Relaxed structures: Ti3N2O3

In Ti3N2O3, every Ti atom was replaced by Si or Ge. Each began in the structure of Ti3N2O3, and the atoms and the lattice relaxed within its symmetry.

Ti3N2O3 (Cmcm), relaxed in PBEsol (our DFT code):
{"group": "Cmcm", "cell": {"a": 3.808, "b": 9.696, "c": 9.779}, "sites": [["N", "8f", 0, 0.3079, 0.5766], ["O", "4c", 0, 0.2484, 0.25], ["O", "8f", 0, 0.0449, 0.6187], ["Ti", "4c", 0, 0.2, 0.75], ["Ti", "8f", 0, 0.1437, 0.0526]]}

Ti3N2O3 (Cmcm), relaxed in PBEsol+U (VASP):
{"group": "Cmcm", "cell": {"a": 3.872, "b": 9.805, "c": 9.866}, "sites": [["N", "8f", 0, 0.3079, 0.5766], ["O", "4c", 0, 0.2482, 0.25], ["O", "8f", 0, 0.045, 0.6184], ["Ti", "4c", 0, 0.198, 0.75], ["Ti", "8f", 0, 0.1446, 0.0544]]}

Ti3N2O3 (Cmcm), relaxed in HSE06 (our DFT code):
{"group": "Cmcm", "cell": {"a": 3.796, "b": 9.733, "c": 9.797}, "sites": [["N", "8f", 0, 0.306, 0.5773], ["O", "4c", 0, 0.249, 0.25], ["O", "8f", 0, 0.045, 0.6175], ["Ti", "4c", 0, 0.1982, 0.75], ["Ti", "8f", 0, 0.1436, 0.0524]]}

Si3N2O3 (Cmcm), unstable to distortion according to a learned potential, relaxed in r2SCAN (our DFT code) (doubtful: it relaxed to a cell whose proportions differ from the given one's by over 8%):
{"group": "Cmcm", "cell": {"a": 3.267, "b": 9.289, "c": 9.576}, "sites": [["N", "8f", 0, 0.3024, 0.5874], ["O", "4c", 0, 0.3122, 0.25], ["O", "8f", 0, 0.037, 0.6125], ["Si", "4c", 0, 0.1762, 0.75], ["Si", "8f", 0, 0.1372, 0.0385]]}

Si3N2O3 (Cmcm), unstable to distortion according to a learned potential, relaxed in HSE06 (our DFT code) (doubtful: it relaxed to a cell whose proportions differ from the given one's by over 8%):
{"group": "Cmcm", "cell": {"a": 3.276, "b": 9.245, "c": 9.523}, "sites": [["N", "8f", 0, 0.3027, 0.5869], ["O", "4c", 0, 0.3092, 0.25], ["O", "8f", 0, 0.0372, 0.6128], ["Si", "4c", 0, 0.1769, 0.75], ["Si", "8f", 0, 0.1378, 0.0388]]}

Ge3N2O3 (Cmcm), unstable to distortion according to a learned potential, relaxed in PBEsol+U (VASP) (doubtful: the pseudopotential, basis or grid may have caused an error):
{"group": "Cmcm", "cell": {"a": 3.755, "b": 9.664, "c": 9.638}, "sites": [["Ge", "4c", 0, 0.1899, 0.75], ["Ge", "8f", 0, 0.1433, 0.0557], ["N", "8f", 0, 0.3068, 0.5802], ["O", "4c", 0, 0.2607, 0.25], ["O", "8f", 0, 0.0443, 0.6166]]}

Ge3N2O3 (Cmcm), unstable to distortion according to a learned potential, relaxed in r2SCAN (our DFT code):
{"group": "Cmcm", "cell": {"a": 3.639, "b": 9.652, "c": 9.695}, "sites": [["Ge", "4c", 0, 0.1865, 0.75], ["Ge", "8f", 0, 0.1412, 0.0519], ["N", "8f", 0, 0.3059, 0.5826], ["O", "4c", 0, 0.272, 0.25], ["O", "8f", 0, 0.0432, 0.6159]]}

Ge3N2O3 (Cmcm), unstable to distortion according to a learned potential, relaxed in HSE06 (our DFT code):
{"group": "Cmcm", "cell": {"a": 3.605, "b": 9.667, "c": 9.728}, "sites": [["Ge", "4c", 0, 0.1854, 0.75], ["Ge", "8f", 0, 0.141, 0.0504], ["N", "8f", 0, 0.3049, 0.5833], ["O", "4c", 0, 0.2744, 0.25], ["O", "8f", 0, 0.0426, 0.6155]]}

Ge3N2O3 (Cmcm), held on the lattice of Ti3N2O3, relaxed in PBEsol (our DFT code):
{"group": "Cmcm", "cell": {"a": 3.808, "b": 9.696, "c": 9.779}, "sites": [["Ge", "4c", 0, 0.1895, 0.75], ["Ge", "8f", 0, 0.1435, 0.0541], ["N", "8f", 0, 0.3051, 0.5806], ["O", "4c", 0, 0.2623, 0.25], ["O", "8f", 0, 0.0439, 0.6154]]}

Ge3N2O3 (Cmcm), held on the lattice of Ti3N2O3, relaxed in r2SCAN (our DFT code):
{"group": "Cmcm", "cell": {"a": 3.814, "b": 9.749, "c": 9.832}, "sites": [["Ge", "4c", 0, 0.1889, 0.75], ["Ge", "8f", 0, 0.143, 0.0526], ["N", "8f", 0, 0.3044, 0.581], ["O", "4c", 0, 0.2661, 0.25], ["O", "8f", 0, 0.0436, 0.615]]}

Ge3N2O3 (Cmcm), held on the lattice of Ti3N2O3, relaxed in HSE06 (our DFT code):
{"group": "Cmcm", "cell": {"a": 3.796, "b": 9.733, "c": 9.798}, "sites": [["Ge", "4c", 0, 0.1891, 0.75], ["Ge", "8f", 0, 0.1431, 0.0522], ["N", "8f", 0, 0.3041, 0.5811], ["O", "4c", 0, 0.2658, 0.25], ["O", "8f", 0, 0.0435, 0.6149]]}
